Relaxed structures: Y2InGaN4

In Y2InGaN4, every Y atom was replaced by Al or Lu. Each began in the structure of Y2InGaN4, and the atoms and the lattice relaxed within its symmetry.

Y2InGaN4 (Amm2), relaxed in HSE06 (our DFT code):
{"group": "Amm2", "cell": {"a": 3.564, "b": 7.137, "c": 9.855}, "sites": [["Ga", "2a", 0, 0, 0.9996], ["In", "2a", 0, 0, 0.5026], ["N", "2b", 0.5, 0, 0.3812], ["N", "2b", 0.5, 0, 0.8899], ["N", "4d", 0, 0.2323, 0.1136], ["Y", "4e", 0.5, 0.2488, 0.2497]]}

Y2InGaN4 (Amm2), relaxed in LDA (our DFT code):
{"group": "Amm2", "cell": {"a": 3.52, "b": 7.061, "c": 9.737}, "sites": [["Ga", "2a", 0, 0, 0.9984], ["In", "2a", 0, 0, 0.5042], ["N", "2b", 0.5, 0, 0.3817], ["N", "2b", 0.5, 0, 0.8901], ["N", "4d", 0, 0.2305, 0.1131], ["Y", "4e", 0.5, 0.249, 0.2497]]}

Y2InGaN4 (Amm2), relaxed in r2SCAN+D3(BJ)-ATM (our DFT code):
{"group": "Amm2", "cell": {"a": 3.562, "b": 7.141, "c": 9.836}, "sites": [["Ga", "2a", 0, 0, 0.9989], ["In", "2a", 0, 0, 0.5036], ["N", "2b", 0.5, 0, 0.3817], ["N", "2b", 0.5, 0, 0.8901], ["N", "4d", 0, 0.2308, 0.1131], ["Y", "4e", 0.5, 0.2486, 0.2498]]}

Y2InGaN4 (Amm2), relaxed in mBEEF (VASP):
{"group": "Amm2", "cell": {"a": 3.586, "b": 7.178, "c": 9.826}, "sites": [["Ga", "2a", 0, 0, 0.9973], ["In", "2a", 0, 0, 0.5046], ["N", "2b", 0.5, 0, 0.3828], ["N", "2b", 0.5, 0, 0.8877], ["N", "4d", 0, 0.2291, 0.114], ["Y", "4e", 0.5, 0.2473, 0.2499]]}

Y2InGaN4 (Amm2), relaxed in HSE12s+SOC (our DFT code):
{"group": "Amm2", "cell": {"a": 3.553, "b": 7.114, "c": 9.838}, "sites": [["Ga", "2a", 0, 0, 0.9998], ["In", "2a", 0, 0, 0.5024], ["N", "2b", 0.5, 0, 0.3815], ["N", "2b", 0.5, 0, 0.8904], ["N", "4d", 0, 0.2326, 0.1132], ["Y", "4e", 0.5, 0.2488, 0.2498]]}

Y2InGaN4 (Amm2), relaxed in optB88-vdW (SIESTA):
{"group": "Amm2", "cell": {"a": 3.61, "b": 7.231, "c": 9.922}, "sites": [["Ga", "2a", 0, 0, 0.9986], ["In", "2a", 0, 0, 0.5037], ["N", "2b", 0.5, 0, 0.3798], ["N", "2b", 0.5, 0, 0.8871], ["N", "4d", 0, 0.2305, 0.1157], ["Y", "4e", 0.5, 0.2487, 0.2497]]}

Al2InGaN4 (Amm2), relaxed in HSE06 (our DFT code):
{"group": "Amm2", "cell": {"a": 3.216, "b": 6.45, "c": 9.112}, "sites": [["Al", "4e", 0.5, 0.2478, 0.2498], ["Ga", "2a", 0, 0, 0.0014], ["In", "2a", 0, 0, 0.5003], ["N", "2b", 0.5, 0, 0.3548], ["N", "2b", 0.5, 0, 0.8697], ["N", "4d", 0, 0.237, 0.1372]]}

Al2InGaN4 (Amm2), relaxed in LDA (our DFT code):
{"group": "Amm2", "cell": {"a": 3.194, "b": 6.41, "c": 9.034}, "sites": [["Al", "4e", 0.5, 0.2483, 0.2498], ["Ga", "2a", 0, 0, 0.0012], ["In", "2a", 0, 0, 0.5005], ["N", "2b", 0.5, 0, 0.3545], ["N", "2b", 0.5, 0, 0.8699], ["N", "4d", 0, 0.2362, 0.1371]]}

Al2InGaN4 (Amm2), relaxed in r2SCAN+D3(BJ)-ATM (our DFT code):
{"group": "Amm2", "cell": {"a": 3.211, "b": 6.443, "c": 9.112}, "sites": [["Al", "4e", 0.5, 0.2478, 0.2498], ["Ga", "2a", 0, 0, 0.0014], ["In", "2a", 0, 0, 0.5004], ["N", "2b", 0.5, 0, 0.3541], ["N", "2b", 0.5, 0, 0.8695], ["N", "4d", 0, 0.2364, 0.1376]]}

Al2InGaN4 (Amm2), relaxed in HSE12s+SOC (our DFT code):
{"group": "Amm2", "cell": {"a": 3.203, "b": 6.425, "c": 9.079}, "sites": [["Al", "4e", 0.5, 0.2476, 0.2498], ["Ga", "2a", 0, 0, 0.0014], ["In", "2a", 0, 0, 0.5002], ["N", "2b", 0.5, 0, 0.3549], ["N", "2b", 0.5, 0, 0.8698], ["N", "4d", 0, 0.2371, 0.1371]]}

Lu2InGaN4 (Amm2), relaxed in PBEsol (VASP):
{"group": "Amm2", "cell": {"a": 3.495, "b": 7.013, "c": 9.715}, "sites": [["Ga", "2a", 0, 0, 0.9989], ["In", "2a", 0, 0, 0.5035], ["Lu", "4e", 0.5, 0.2495, 0.2497], ["N", "2b", 0.5, 0, 0.3762], ["N", "2b", 0.5, 0, 0.8869], ["N", "4d", 0, 0.2312, 0.1175]]}

Lu2InGaN4 (Amm2), relaxed in r2SCAN (our DFT code):
{"group": "Amm2", "cell": {"a": 3.503, "b": 7.028, "c": 9.746}, "sites": [["Ga", "2a", 0, 0, 0.9993], ["In", "2a", 0, 0, 0.5031], ["Lu", "4e", 0.5, 0.2492, 0.2497], ["N", "2b", 0.5, 0, 0.3762], ["N", "2b", 0.5, 0, 0.8871], ["N", "4d", 0, 0.2316, 0.1174]]}

Lu2InGaN4 (Amm2), relaxed in LDA (our DFT code):
{"group": "Amm2", "cell": {"a": 3.454, "b": 6.936, "c": 9.618}, "sites": [["Ga", "2a", 0, 0, 0.9986], ["In", "2a", 0, 0, 0.5039], ["Lu", "4e", 0.5, 0.2496, 0.2497], ["N", "2b", 0.5, 0, 0.3761], ["N", "2b", 0.5, 0, 0.887], ["N", "4d", 0, 0.2311, 0.1175]]}

Lu2InGaN4 (Amm2), relaxed in r2SCAN+D3(BJ)-ATM (our DFT code):
{"group": "Amm2", "cell": {"a": 3.495, "b": 7.013, "c": 9.722}, "sites": [["Ga", "2a", 0, 0, 0.9992], ["In", "2a", 0, 0, 0.5033], ["Lu", "4e", 0.5, 0.2492, 0.2497], ["N", "2b", 0.5, 0, 0.3763], ["N", "2b", 0.5, 0, 0.8872], ["N", "4d", 0, 0.2314, 0.1173]]}

Lu2InGaN4 (Amm2), relaxed in mBEEF (VASP):
{"group": "Amm2", "cell": {"a": 3.499, "b": 7.001, "c": 9.803}, "sites": [["Ga", "2a", 0, 0, 0.9966], ["In", "2a", 0, 0, 0.505], ["Lu", "4e", 0.5, 0.2486, 0.249], ["N", "2b", 0.5, 0, 0.378], ["N", "2b", 0.5, 0, 0.8861], ["N", "4d", 0, 0.2293, 0.1181]]}

Lu2InGaN4 (Amm2), relaxed in HSE12s+SOC (our DFT code):
{"group": "Amm2", "cell": {"a": 3.503, "b": 7.018, "c": 9.749}, "sites": [["Ga", "2a", 0, 0, 0], ["In", "2a", 0, 0, 0.5022], ["Lu", "4e", 0.5, 0.2491, 0.2497], ["N", "2b", 0.5, 0, 0.3776], ["N", "2b", 0.5, 0, 0.8883], ["N", "4d", 0, 0.2331, 0.1163]]}

Lu2InGaN4 (Amm2), relaxed in optB88-vdW (SIESTA):
{"group": "Amm2", "cell": {"a": 3.544, "b": 7.105, "c": 9.831}, "sites": [["Ga", "2a", 0, 0, 0.999], ["In", "2a", 0, 0, 0.5032], ["Lu", "4e", 0.5, 0.2493, 0.2497], ["N", "2b", 0.5, 0, 0.3749], ["N", "2b", 0.5, 0, 0.885], ["N", "4d", 0, 0.2315, 0.1192]]}
